Relaxed structures: BaCO3

In BaCO3, every Ba atom was replaced by Ca, Sr or Pb. Each began in the structure of BaCO3, and the atoms and the lattice relaxed within its symmetry.

BaCO3 (R32), unstable to distortion according to a learned potential, relaxed in HSE06 (VASP):
{"group": "R32", "cell": {"a": 5.379, "c": 10.2}, "sites": [["Ba", "3a", 0, 0, 0], ["C", "3b", 0, 0, 0.5], ["O", "9e", 0, 0.7607, 0.5]]}

BaCO3 (R32), unstable to distortion according to a learned potential, relaxed in PBEsol (GPAW):
{"group": "R32", "cell": {"a": 5.358, "c": 10.144}, "sites": [["Ba", "3a", 0, 0, 0], ["C", "3b", 0, 0, 0.5], ["O", "9e", 0, 0.7585, 0.5]]}

BaCO3 (R32), unstable to distortion according to a learned potential, relaxed in r2SCAN (VASP):
{"group": "R32", "cell": {"a": 5.369, "c": 10.207}, "sites": [["Ba", "3a", 0, 0, 0], ["C", "3b", 0, 0, 0.5], ["O", "9e", 0, 0.7591, 0.5]]}

BaCO3 (R32), unstable to distortion according to a learned potential, relaxed in WC (Quantum ESPRESSO):
{"group": "R32", "cell": {"a": 5.364, "c": 10.175}, "sites": [["Ba", "3a", 0, 0, 0], ["C", "3b", 0, 0, 0.5], ["O", "9e", 0, 0.7582, 0.5]]}

BaCO3 (R32), unstable to distortion according to a learned potential, relaxed in vdW-DF-cx (SIESTA):
{"group": "R32", "cell": {"a": 5.34, "c": 10.245}, "sites": [["Ba", "3a", 0, 0, 0], ["C", "3b", 0, 0, 0.5], ["O", "9e", 0, 0.7541, 0.5]]}

CaCO3 (R32), relaxed in HSE06 (VASP):
{"group": "R32", "cell": {"a": 4.954, "c": 8.901}, "sites": [["C", "3b", 0, 0, 0.5], ["Ca", "3a", 0, 0, 0], ["O", "9e", 0, 0.7407, 0.5]]}

CaCO3 (R32), relaxed in PBEsol (GPAW):
{"group": "R32", "cell": {"a": 4.93, "c": 8.801}, "sites": [["C", "3b", 0, 0, 0.5], ["Ca", "3a", 0, 0, 0], ["O", "9e", 0, 0.7381, 0.5]]}

CaCO3 (R32), relaxed in r2SCAN (VASP):
{"group": "R32", "cell": {"a": 4.947, "c": 8.864}, "sites": [["C", "3b", 0, 0, 0.5], ["Ca", "3a", 0, 0, 0], ["O", "9e", 0, 0.739, 0.5]]}

CaCO3 (R32), relaxed in vdW-DF-cx (SIESTA):
{"group": "R32", "cell": {"a": 4.935, "c": 8.855}, "sites": [["C", "3b", 0, 0, 0.5], ["Ca", "3a", 0, 0, 0], ["O", "9e", 0, 0.7347, 0.5]]}

SrCO3 (R32), relaxed in HSE06 (VASP):
{"group": "R32", "cell": {"a": 5.165, "c": 9.493}, "sites": [["C", "3b", 0, 0, 0.5], ["O", "9e", 0, 0.751, 0.5], ["Sr", "3a", 0, 0, 0]]}

SrCO3 (R32), relaxed in PBEsol (GPAW):
{"group": "R32", "cell": {"a": 5.14, "c": 9.395}, "sites": [["C", "3b", 0, 0, 0.5], ["O", "9e", 0, 0.7485, 0.5], ["Sr", "3a", 0, 0, 0]]}

SrCO3 (R32), relaxed in vdW-DF-cx (SIESTA):
{"group": "R32", "cell": {"a": 5.142, "c": 9.495}, "sites": [["C", "3b", 0, 0, 0.5], ["O", "9e", 0, 0.745, 0.5], ["Sr", "3a", 0, 0, 0]]}

PbCO3 (R32), relaxed in HSE06 (VASP):
{"group": "R32", "cell": {"a": 5.214, "c": 9.612}, "sites": [["C", "3b", 0, 0, 0.5], ["O", "9e", 0, 0.7531, 0.5], ["Pb", "3a", 0, 0, 0]]}

PbCO3 (R32), relaxed in PBEsol (GPAW):
{"group": "R32", "cell": {"a": 5.19, "c": 9.455}, "sites": [["C", "3b", 0, 0, 0.5], ["O", "9e", 0, 0.7507, 0.5], ["Pb", "3a", 0, 0, 0]]}

PbCO3 (R32), relaxed in WC (Quantum ESPRESSO):
{"group": "R32", "cell": {"a": 5.196, "c": 9.485}, "sites": [["C", "3b", 0, 0, 0.5], ["O", "9e", 0, 0.7504, 0.5], ["Pb", "3a", 0, 0, 0]]}

PbCO3 (R32), relaxed in vdW-DF-cx (SIESTA):
{"group": "R32", "cell": {"a": 5.223, "c": 9.571}, "sites": [["C", "3b", 0, 0, 0.5], ["O", "9e", 0, 0.7486, 0.5], ["Pb", "3a", 0, 0, 0]]}

PbCO3 (R32), held on the lattice of BaCO3, relaxed in HSE06 (VASP):
{"group": "R32", "cell": {"a": 5.379, "c": 10.201}, "sites": [["C", "3b", 0, 0, 0.5], ["O", "9e", 0, 0.7594, 0.5], ["Pb", "3a", 0, 0, 0]]}

PbCO3 (R32), held on the lattice of BaCO3, relaxed in PBEsol (GPAW):
{"group": "R32", "cell": {"a": 5.358, "c": 10.145}, "sites": [["C", "3b", 0, 0, 0.5], ["O", "9e", 0, 0.757, 0.5], ["Pb", "3a", 0, 0, 0]]}

PbCO3 (R32), held on the lattice of BaCO3, relaxed in r2SCAN (VASP):
{"group": "R32", "cell": {"a": 5.37, "c": 10.206}, "sites": [["C", "3b", 0, 0, 0.5], ["O", "9e", 0, 0.7576, 0.5], ["Pb", "3a", 0, 0, 0]]}

PbCO3 (R32), held on the lattice of BaCO3, relaxed in vdW-DF-cx (SIESTA):
{"group": "R32", "cell": {"a": 5.34, "c": 10.245}, "sites": [["C", "3b", 0, 0, 0.5], ["O", "9e", 0, 0.7525, 0.5], ["Pb", "3a", 0, 0, 0]]}
